Relaxed structures: Ag2ZnSnS2Te2

In Ag2ZnSnS2Te2, every Sn atom was replaced by Si, Ti, Ge or Pb. Each began in the structure of Ag2ZnSnS2Te2, and the atoms and the lattice relaxed within its symmetry.

Ag2ZnSnS2Te2 (Fmm2), relaxed in r2SCAN0+SOC (our DFT code):
{"group": "Fmm2", "cell": {"a": 8.079, "b": 8.574, "c": 12.524}, "sites": [["Ag", "8b", 0.25, 0.25, 0.0006], ["S", "8d", 0.2475, 0, 0.6096], ["Sn", "4a", 0, 0, 0.7238], ["Te", "8c", 0, 0.2379, 0.345], ["Zn", "4a", 0, 0, 0.2106]]}

Ag2ZnSnS2Te2 (Fmm2), relaxed in LDA (CP2K):
{"group": "Fmm2", "cell": {"a": 7.978, "b": 8.486, "c": 12.207}, "sites": [["Ag", "8b", 0.25, 0.25, 0.0028], ["S", "8d", 0.2458, 0, 0.1046], ["Sn", "4a", 0, 0, 0.7223], ["Te", "8c", 0, 0.2342, 0.349], ["Zn", "4a", 0, 0, 0.2097]]}

Ag2ZnTiS2Te2 (Fmm2), relaxed in PBEsol (our DFT code):
{"group": "Fmm2", "cell": {"a": 8.005, "b": 8.438, "c": 11.761}, "sites": [["Ag", "8b", 0.25, 0.25, 0.0046], ["S", "8d", 0.2448, 0, 0.1123], ["Te", "8c", 0, 0.2372, 0.843], ["Ti", "4a", 0, 0, 0.7023], ["Zn", "4a", 0, 0, 0.2229]]}

Ag2ZnTiS2Te2 (Fmm2), relaxed in HSE06 (our DFT code):
{"group": "Fmm2", "cell": {"a": 8.079, "b": 8.5, "c": 12.208}, "sites": [["Ag", "8b", 0.25, 0.25, 0.0014], ["S", "8d", 0.2475, 0, 0.6158], ["Te", "8c", 0, 0.2388, 0.8408], ["Ti", "4a", 0, 0, 0.708], ["Zn", "4a", 0, 0, 0.2207]]}

Ag2ZnGeS2Te2 (Fmm2), relaxed in r2SCAN0+SOC (our DFT code):
{"group": "Fmm2", "cell": {"a": 7.911, "b": 8.387, "c": 12.38}, "sites": [["Ag", "8b", 0.25, 0.25, 0.0004], ["Ge", "4a", 0, 0, 0.7204], ["S", "8d", 0.2336, 0, 0.6141], ["Te", "8c", 0, 0.2469, 0.8405], ["Zn", "4a", 0, 0, 0.2146]]}

Ag2ZnPbS2Te2 (Fmm2), unstable to distortion according to a learned potential, relaxed in PBEsol (our DFT code):
{"group": "Fmm2", "cell": {"a": 7.671, "b": 8.539, "c": 13.013}, "sites": [["Ag", "8b", 0.25, 0.25, 0.0017], ["Pb", "4a", 0, 0, 0.7468], ["S", "8d", 0.2446, 0, 0.6004], ["Te", "8c", 0, 0.18, 0.3549], ["Zn", "4a", 0, 0, 0.1841]]}

Ag2ZnPbS2Te2 (Fmm2), unstable to distortion according to a learned potential, relaxed in HSE06 (our DFT code):
{"group": "Fmm2", "cell": {"a": 7.876, "b": 8.51, "c": 13.604}, "sites": [["Ag", "8b", 0.25, 0.25, 0.4999], ["Pb", "4a", 0, 0, 0.7379], ["S", "8d", 0.2471, 0, 0.6043], ["Te", "8c", 0, 0.167, 0.3579], ["Zn", "4a", 0, 0, 0.1828]]}

Ag2ZnPbS2Te2 (Fmm2), unstable to distortion according to a learned potential, relaxed in LDA (CP2K):
{"group": "Fmm2", "cell": {"a": 7.686, "b": 8.673, "c": 12.588}, "sites": [["Ag", "8b", 0.25, 0.25, 0.0056], ["Pb", "4a", 0, 0, 0.7332], ["S", "8d", 0.2435, 0, 0.0985], ["Te", "8c", 0, 0.21, 0.3514], ["Zn", "4a", 0, 0, 0.2005]]}

Ag2ZnGeS2Te2 (Fmm2), held on the lattice of Ag2ZnSnS2Te2, relaxed in r2SCAN (our DFT code):
{"group": "Fmm2", "cell": {"a": 8.092, "b": 8.62, "c": 12.509}, "sites": [["Ag", "8b", 0.25, 0.25, 0.001], ["Ge", "4a", 0, 0, 0.7192], ["S", "8d", 0.235, 0, 0.6129], ["Te", "8c", 0, 0.2467, 0.8411], ["Zn", "4a", 0, 0, 0.2157]]}

Ag2ZnGeS2Te2 (Fmm2), held on the lattice of Ag2ZnSnS2Te2, relaxed in PBEsol (our DFT code):
{"group": "Fmm2", "cell": {"a": 8.031, "b": 8.548, "c": 12.309}, "sites": [["Ag", "8b", 0.25, 0.25, 0.0018], ["Ge", "4a", 0, 0, 0.7194], ["S", "8d", 0.2395, 0, 0.61], ["Te", "8c", 0, 0.2496, 0.3443], ["Zn", "4a", 0, 0, 0.2134]]}

Ag2ZnGeS2Te2 (Fmm2), held on the lattice of Ag2ZnSnS2Te2, relaxed in HSE06 (our DFT code):
{"group": "Fmm2", "cell": {"a": 8.113, "b": 8.624, "c": 12.596}, "sites": [["Ag", "8b", 0.25, 0.25, 0.4999], ["Ge", "4a", 0, 0, 0.7189], ["S", "8d", 0.2326, 0, 0.6143], ["Te", "8c", 0, 0.2444, 0.8402], ["Zn", "4a", 0, 0, 0.2173]]}
